Crystal record: LiRu3S6 (P-3m1)

LiRu3S6 was derived from LiMo3Se6 (P-3m1; itself made from LiTi3Se6 by substitution) by replacing Se by S, then replacing Mo by Ru.

Structure relaxed by PBE+D3(BJ) in the program VASP.

Computing times, on virtual CPUs of a shared server
Method | k-points | One run
PBE+D3(BJ) (VASP) | 11×11×2 | 6.5 min on 2 CPUs
One run is the wall time to compute the 10-atom cell from scratch, at fixed geometry with those k-points, plus any analysis of its bands, orbitals and charges, which differs between methods.

The cell's proportions changed by 26% as it relaxed. A machine-learned potential finds that this structure, once disturbed, distorts and gains at least 129 meV per atom. The density of states is a broadened average over interpolated bands, and can be 20% or more from the value at the Fermi level itself. The formation energy's elemental references include the S8 molecule. The spins were started parallel, and another order may lie lower.

Property | PBE+D3(BJ)
Formation energy (eV/atom) | −0.502
Spin moment per atom (μB) | 0.07
Volume per atom (Å³) | 15.78
Density of states at E_F (states/eV per atom) | 1.11

It has no band gap in PBE+D3(BJ), and the states at the Fermi level are mainly Ru d and S p.

The crystal is trigonal (P-3m1). Its primitive cell in extended XYZ format, in Å:
10
Lattice="3.4502 0 0 -1.7251 2.988 0 0 0 15.3072" pbc="T T T"
Li 0 0 7.654
S 0 1.992 6.167
S 1.725 0.996 9.14
S 0 1.992 11.689
S 1.725 0.996 3.618
S 0 1.992 1.282
S 1.725 0.996 14.025
Ru 0 0 0
Ru 0 0 4.828
Ru 0 0 10.479